Relaxed structures: Ni2Si

In Ni2Si, one Ni atom in 16 (site 1 of 2) was replaced by Cu or Pt. All runs used one cell of 24 atoms, in which the atoms and the lattice relaxed.

Cu substituting for Ni (site 1 of 2) in Ni2Si (Pnma), 1 in 16, relaxed in r2SCAN (VASP):
24
Lattice="-4.9228 3.7265 -0.0024 4.9228 3.7265 0.0024 -0.0034 -3.7265 -7.0163" pbc="T T T"
Ni -1.607 0.932 -6.626
Ni 3.32 0.932 -6.584
Si -3.879 0.932 -6.205
Si 1.033 0.932 -6.23
Ni -0.198 -0.938 -5.557
Ni -0.198 2.801 -5.557
Ni 2.258 -0.91 -4.953
Ni 2.258 2.774 -4.953
Si -1.449 0.932 -4.367
Si 3.523 0.932 -4.296
Ni 0.797 0.932 -3.947
Ni 0.89 4.658 -3.913
Ni -0.891 -0.911 -3.087
Ni -0.891 2.774 -3.087
Si -3.542 2.836 -2.723
Si 1.381 2.754 -2.721
Ni 2.659 0.932 -2.075
Cu -2.259 0.932 -1.987
Ni 0.211 4.658 -1.478
Ni 0.199 0.932 -1.439
Si -0.992 2.813 -0.778
Si 3.931 2.777 -0.776
Ni -3.297 2.804 -0.427
Ni 1.626 2.786 -0.425

Cu substituting for Ni (site 1 of 2) in Ni2Si (Pnma), 1 in 16, relaxed in PBEsol (VASP):
24
Lattice="-4.9025 3.7287 -0.0019 4.9025 3.7287 0.0019 -0.0027 -3.7287 -7.0151" pbc="T T T"
Ni -1.598 0.932 -6.621
Ni 3.315 0.932 -6.582
Si -3.876 0.932 -6.213
Si 1.022 0.932 -6.235
Ni -0.196 -0.936 -5.544
Ni -0.196 2.8 -5.544
Ni 2.25 -0.913 -4.965
Ni 2.25 2.778 -4.965
Si -1.448 0.932 -4.358
Si 3.495 0.932 -4.288
Ni 0.803 0.932 -3.948
Ni 0.889 4.661 -3.916
Ni -0.892 -0.912 -3.084
Ni -0.892 2.777 -3.084
Si -3.515 2.836 -2.73
Si 1.387 2.757 -2.728
Ni 2.648 0.932 -2.06
Cu -2.25 0.932 -1.978
Ni 0.197 0.932 -1.453
Ni 0.21 4.661 -1.488
Si -0.98 2.815 -0.771
Si 3.923 2.779 -0.769
Ni -3.289 2.806 -0.428
Ni 1.614 2.788 -0.426

Pt substituting for Ni (site 1 of 2) in Ni2Si (Pnma), 1 in 16, relaxed in r2SCAN (VASP):
24
Lattice="-5.0463 3.719 -0.0155 5.0463 3.719 0.0155 -0.0223 -3.719 -7.0136" pbc="T T T"
Ni -1.732 0.93 -6.602
Ni 3.406 0.93 -6.553
Si -3.994 0.93 -6.209
Si 1.117 0.93 -6.2
Ni -0.211 -0.902 -5.594
Ni -0.211 2.761 -5.594
Ni -2.742 2.752 -4.939
Ni 2.304 2.827 -4.924
Si -1.354 0.93 -4.385
Si 3.538 0.93 -4.3
Ni 0.883 0.93 -3.948
Ni 0.754 4.649 -3.937
Ni -0.851 -0.962 -3.101
Ni -0.851 2.821 -3.101
Si 1.365 2.744 -2.703
Si -3.682 2.834 -2.718
Pt -2.337 0.93 -2.119
Ni 2.711 0.93 -2.065
Ni 0.234 0.93 -1.408
Ni 0.158 4.649 -1.382
Si -1.059 2.809 -0.782
Si 3.987 2.769 -0.766
Ni -3.374 2.797 -0.425
Ni 1.673 2.782 -0.409

Pt substituting for Ni (site 1 of 2) in Ni2Si (Pnma), 1 in 16, relaxed in PBEsol (VASP):
24
Lattice="-4.9963 3.7274 -0.0171 4.9963 3.7274 0.0171 -0.0242 -3.7274 -7.0191" pbc="T T T"
Ni -1.705 0.932 -6.606
Ni 3.38 0.932 -6.551
Si -3.973 0.932 -6.224
Si 1.079 0.932 -6.221
Ni -0.211 -0.907 -5.573
Ni -0.211 2.771 -5.573
Ni -2.717 2.767 -4.967
Ni 2.28 2.825 -4.95
Si -1.376 0.932 -4.375
Si 3.496 0.932 -4.291
Ni 0.873 0.932 -3.958
Ni 0.77 4.659 -3.938
Ni -0.855 -0.962 -3.099
Ni -0.855 2.825 -3.099
Si 1.374 2.747 -2.721
Si -3.622 2.844 -2.738
Pt -2.313 0.932 -2.091
Ni 2.686 0.932 -2.048
Ni 0.234 0.932 -1.432
Ni 0.152 4.659 -1.41
Si -1.03 2.814 -0.769
Si 3.966 2.777 -0.752
Ni -3.354 2.804 -0.43
Ni 1.642 2.787 -0.413
